Computed properties of In2B2PSb3 (P-4m2)

This crystal was modelled from In2Al2PSb3 (P-4m2; itself made from InSb by substitution) by replacing Al by B.

We optimised the atoms and lattice with plane-wave r2SCAN in VASP, keeping the symmetry. For comparison we relaxed it with PBEsol (VASP) and the machine-learned potential PET-OMat-S.

Computing times, on virtual CPUs of a shared Intel Xeon server
Method | k-points | One run
r2SCAN (VASP) | 8×8×3 | not given
r2SCAN (GPAW) | 8×8×3 | 1.9 min on 6 CPUs
PBEsol (VASP) | 8×8×3 | not given
TPSS (VASP) | 8×8×3 | not given
HSE06 (VASP) | 8×8×4 | not given
PET-OMat-S | n/a | under 1 s on 1 CPU
One run is the wall time to compute the 8-atom cell from scratch, at fixed geometry with those k-points, plus any analysis of its bands, orbitals and charges, which differs between methods. HSE06 (VASP) takes its exact exchange from every second k-point along each axis.

The formation energy's elemental references include orthorhombic P. The hardness isn't simulated, but is estimated as 0.151 times the shear modulus, by Teter's empirical rule. In tests on known covalent crystals, that was typically within 20% of the measured hardness, and at times 50% off. It leaves out the hardening of real samples by alloying, dopants and other defects. The density of states is a broadened average over interpolated bands, and can be 20% or more from the value at the Fermi level itself.

Formation energy (eV/atom): r2SCAN gives 0.193, PBEsol gives 0.286, PET-OMat-S gives 0.267
Volume per atom (Å³): r2SCAN gives 23.79, PBEsol gives 23.35, PET-OMat-S gives 24.25
Bulk modulus (GPa): r2SCAN gives 72, PBEsol gives 72, PET-OMat-S gives 64
Vickers hardness estimate (GPa): r2SCAN gives 6.0, PBEsol gives 4.6, PET-OMat-S gives 4.4
Density of states at E_F (states/eV per atom): r2SCAN gives 0.04, PBEsol gives 0.10
Shear modulus (GPa): r2SCAN gives 40, PBEsol gives 30, PET-OMat-S gives 29

It has no band gap in r2SCAN.

At 0 K, PBEsol finds no imaginary vibration at the zone centre. In r2SCAN it is unstable against its elements.

The crystal is tetragonal, P-4m2 (No. 115), with a = 4.005 Å, c = 11.865 Å. Its sites are B 2g (1/2, 0, 0.1053); P 1c (1/2, 1/2, 1/2); In 2g (0, 1/2, 0.3704); Sb 2e (0, 0, 0.2104), 1b (1/2, 1/2, 0).